Relaxed structures: Zr3Al3C5

In Zr3Al3C5, every Zr atom was replaced by Nb, Hf or Ta. Each began in the structure of Zr3Al3C5, and the atoms and the lattice relaxed within its symmetry.

Hf3Al3C5 (P63/mmc), relaxed in PBEsol (GPAW):
{"group": "P6_3/mmc", "cell": {"a": 3.314, "c": 27.316}, "sites": [["Al", "2b", 0, 0, 0.25], ["Al", "4f", "1/3", "2/3", 0.1759], ["C", "2c", "1/3", "2/3", 0.25], ["C", "4e", 0, 0, 0.1501], ["C", "4f", "1/3", "2/3", 0.0493], ["Hf", "2a", 0, 0, 0], ["Hf", "4f", "1/3", "2/3", 0.5942]]}

Ta3Al3C5 (P63/mmc), held on the lattice of Zr3Al3C5, relaxed in PBEsol (GPAW):
{"group": "P6_3/mmc", "cell": {"a": 3.334, "c": 27.461}, "sites": [["Al", "2b", 0, 0, 0.25], ["Al", "4f", "1/3", "2/3", 0.1717], ["C", "2c", "1/3", "2/3", 0.25], ["C", "4e", 0, 0, 0.1447], ["C", "4f", "1/3", "2/3", 0.0464], ["Ta", "2a", 0, 0, 0], ["Ta", "4f", "1/3", "2/3", 0.5894]]}
